Orthorhombic SrCaCo4Ga4 from first principles

This crystal was derived from SrRh2Ga2 (Fddd) by replacing Rh by Co, then making a 1 + 1 superlattice of Sr and Ca (010) planes.

Structure relaxed by r2SCAN in our DFT code. Relaxed separately: the hybrid HSE06 (our DFT code), PBEsol (our DFT code) and the machine-learned potential MACE-MPA-0.

Computing times, on virtual CPUs of a shared AMD EPYC server
Method | k-points | One run
r2SCAN (our DFT code) | 6×6×6 | 2.5 min on 1 CPU
r2SCAN (GPAW) | 6×6×6 | not given
PBEsol (our DFT code) | 6×6×6 | 85 s on 1 CPU
r2SCAN+rVV10 (our DFT code) | 6×6×6 | 92 s on 1 CPU
TASK (GPAW) | 6×6×6 | not given
r2SCANh (VASP) | 3×3×3 | not given
HSE06 (our DFT code) | 6×6×6 | 2.3 min on 8 CPUs
MACE-MPA-0 | n/a | under 1 s on 1 CPU
One run is the wall time to compute the 10-atom cell from scratch, at fixed geometry with those k-points, plus any analysis of its bands, orbitals and charges, which differs between methods. Semilocal runs correct the energies, forces and stresses of r2SCANh (VASP) for a coarse k-mesh, and a single run's time leaves them out.

The properties listed below are for a state with no moment on Co.

The crystal is orthorhombic, F222 (No. 22), with a = 5.579 Å, b = 10.040 Å, c = 12.549 Å. Its sites are Ga 8i (1/4, 0.0642, 1/4), 8f (0, 0.1853, 0); Ca 4d (1/4, 1/4, 3/4); Sr 4b (0, 0, 1/2); Co 8h (1/4, 1/4, 0.1382), 8g (0, 0, 0.1134).

At 0 K, MACE-MPA-0 finds it unstable against strain.

Property | r2SCAN | HSE06 | PBEsol | MACE-MPA-0
Band gap (eV) | 0.12 | 0.40 | 0.00 | n/a
Formation energy (eV/atom) | −0.150 | 0.015 | −0.236 | −0.225
Volume per atom (Å³) | 17.57 | 17.55 | 17.18 | 18.18
Harmonic-mean electron mass (m_e) | n/a | 0.306 | n/a | n/a

The r2SCAN gap is so narrow that the bands may be crossed or inverted.